Relaxed structures: CuCoCr4S8

One point defect at a time was put into CuCoCr4S8: S vacancy (next to 3 Cr and 1 Cu); Cr vacancy; H interstitial. The perfect cell has 28 atoms. Its lattice was held, and the atoms relaxed.

A neutral S vacancy (next to 3 Cr and 1 Cu) in CuCoCr4S8 (F-43m), 28-atom cell, spin-polarized, relaxed in r2SCAN:
27
Lattice="-4.9491 4.9491 0 4.9491 4.9491 0 0 0 -9.8982" pbc="T T T"
Cu -4.635 4.635 -9.591
S -1.163 3.769 -8.778
S 1.18 6.113 -8.778
S 1.327 1.331 -8.571
S 3.618 3.622 -8.571
Cr 1.241 3.708 -8.646
Cr -1.251 6.2 -8.616
Co -2.496 2.496 -7.441
S 1.307 3.642 -6.267
S -1.159 1.159 -6.17
Cr 1.263 1.263 -6.198
Cr 3.686 3.687 -6.198
S -1.307 6.256 -6.24
S -3.792 3.792 -6.109
Cu 0.005 4.944 -4.945
S 1.116 1.166 -3.767
Cr -1.284 1.284 -3.846
S 3.783 3.834 -3.767
Cr -3.699 3.699 -3.709
S -1.313 3.627 -3.628
S 1.322 6.262 -3.628
Co 2.436 2.513 -2.523
S -3.599 3.599 -1.327
Cr -1.265 3.831 -1.285
Cr 1.118 6.214 -1.285
S 1.149 3.8 -1.17
S -1.22 6.169 -1.152

A neutral S vacancy (next to 3 Cr and 1 Cu) in CuCoCr4S8 (F-43m), 28-atom cell, spin-polarized, relaxed in PBEsol (doubtful):
27
Lattice="-4.8081 4.8081 0 4.8081 4.8081 0 0 0 -9.6162" pbc="T T T"
Cu -4.513 4.513 -9.368
S -1.168 3.647 -8.483
S 1.161 5.976 -8.483
Cr 1.167 3.641 -8.43
Cr -1.202 6.01 -8.412
S 1.278 1.309 -8.317
S 3.499 3.53 -8.317
Co -2.441 2.441 -7.264
S -1.191 1.191 -6.081
S 1.267 3.541 -6.084
S -1.285 6.093 -6.061
Cr 1.171 1.205 -5.991
Cr 3.604 3.637 -5.991
S -3.648 3.648 -5.947
Cu 0.002 4.806 -4.771
Cr -1.167 1.167 -3.864
Cr -3.598 3.598 -3.623
S -3.66 5.94 -3.619
S -1.132 8.468 -3.619
S -1.244 3.461 -3.487
S 1.347 6.052 -3.487
Co 2.35 2.458 -2.45
S -3.434 3.434 -1.285
S 1.156 3.653 -1.161
Cr -1.159 3.841 -1.187
Cr 0.967 5.967 -1.187
S -1.272 6.08 -1.185

A neutral Cr vacancy in CuCoCr4S8 (F-43m), 28-atom cell, spin-polarized, relaxed in r2SCAN:
27
Lattice="-4.9491 4.9491 0 4.9491 4.9491 0 0 0 -9.8982" pbc="T T T"
S -1.163 3.791 -8.75
S 1.158 6.112 -8.75
S 1.314 1.315 -8.575
S 3.634 3.635 -8.575
Cr 1.251 3.698 -8.649
Cr -1.256 6.205 -8.646
Co -2.484 2.484 -7.426
S 1.337 3.612 -6.272
S -1.293 6.242 -6.254
S -3.784 3.784 -6.172
Cr -3.682 6.155 -6.158
Cr -1.206 8.631 -6.158
S -1.157 1.157 -6.111
Cu 0.024 4.925 -4.915
S 1.142 1.227 -3.792
S 3.722 3.807 -3.792
Cr -1.268 1.268 -3.696
S -1.213 3.601 -3.608
S 1.348 6.162 -3.608
Co 2.444 2.505 -2.517
S -1.323 1.323 -1.309
Cr -1.304 3.709 -1.302
Cr 1.24 6.253 -1.302
S -3.615 3.616 -1.206
S 1.139 3.81 -1.157
S -1.187 6.137 -1.186
Cu -4.937 4.937 -0.012

A neutral Cr vacancy in CuCoCr4S8 (F-43m), 28-atom cell, spin-polarized, relaxed in PBEsol (doubtful):
27
Lattice="-4.8081 4.8081 0 4.8081 4.8081 0 0 0 -9.6162" pbc="T T T"
Cu -4.787 4.787 -9.606
Cr 1.169 3.639 -8.468
S -1.171 3.647 -8.448
Cr -1.188 5.996 -8.42
S 1.161 5.979 -8.448
S 1.284 1.299 -8.324
S 3.509 3.524 -8.324
Co -2.432 2.432 -7.204
S 1.287 3.521 -6.116
S -3.689 3.689 -6.068
S -1.286 6.094 -6.072
S -1.186 1.186 -5.967
Cr -3.636 5.965 -5.948
Cr -1.157 8.444 -5.948
Cu 0.022 4.787 -4.774
S 1.133 1.242 -3.677
S 3.566 3.676 -3.677
Cr -1.183 1.183 -3.634
S -1.213 3.489 -3.488
S 1.319 6.021 -3.488
Co 2.404 2.404 -2.449
S -1.262 1.262 -1.281
Cr -1.219 3.603 -1.237
S 1.168 3.64 -1.183
S -1.146 5.954 -1.178
Cr 1.205 6.027 -1.237
S -3.475 3.475 -1.149

A neutral H interstitial in CuCoCr4S8 (F-43m), 28-atom cell, spin-polarized, relaxed in r2SCAN:
29
Lattice="-4.9491 4.9491 0 4.9491 4.9491 0 0 0 -9.8982" pbc="T T T"
Cu -4.915 4.964 -9.89
S -1.129 3.801 -8.749
S 1.215 6.145 -8.711
Cr 1.286 3.723 -8.638
Cr -1.207 6.216 -8.638
S -3.603 6.276 -8.583
S -1.281 8.598 -8.589
Co -2.395 2.535 -7.371
H -1.549 3.381 -6.521
S 1.323 3.634 -6.259
S -1.295 6.253 -6.259
Cr -3.677 6.202 -6.199
Cr -1.248 8.631 -6.211
S 3.808 6.089 -6.108
S 1.159 8.738 -6.108
Cu 0.009 4.939 -4.952
S -3.768 6.111 -3.78
S -1.147 8.732 -3.79
Cr -1.239 1.249 -3.693
Cr -3.681 3.691 -3.693
S -1.299 3.631 -3.639
S 1.324 6.254 -3.632
Co -2.456 7.423 -2.464
S -1.284 1.315 -1.308
S -3.615 3.646 -1.308
Cr -1.234 3.696 -1.258
S 1.186 3.796 -1.155
S -1.134 6.115 -1.155
Cr 1.283 6.213 -1.235

A neutral H interstitial in CuCoCr4S8 (F-43m), 28-atom cell, spin-polarized, relaxed in PBEsol (doubtful):
29
Lattice="-4.8081 4.8081 0 4.8081 4.8081 0 0 0 -9.6162" pbc="T T T"
Cu -4.77 4.828 -9.608
S -1.136 3.654 -8.492
Cr 1.215 3.657 -8.431
Cr -1.132 6.005 -8.431
S 1.233 6.022 -8.411
S -3.487 6.11 -8.328
S -1.254 8.344 -8.348
Co -2.298 2.492 -7.132
H -1.446 3.344 -6.267
S 1.284 3.522 -6.095
S -1.267 6.073 -6.095
S 3.662 5.927 -5.976
Cr -3.604 5.994 -5.978
Cr -1.189 8.408 -6.015
S 1.137 8.451 -5.976
Cu 0.007 4.796 -4.81
Cr -1.168 1.173 -3.625
Cr -3.616 3.621 -3.625
S -3.626 5.972 -3.631
S -1.156 8.442 -3.644
S -1.277 3.513 -3.537
S 1.292 6.082 -3.519
Co -2.386 7.212 -2.396
S -1.263 1.276 -1.282
S -3.513 3.527 -1.282
Cr -1.175 3.615 -1.196
S 1.182 3.645 -1.165
S -1.144 5.972 -1.165
Cr 1.204 5.994 -1.164
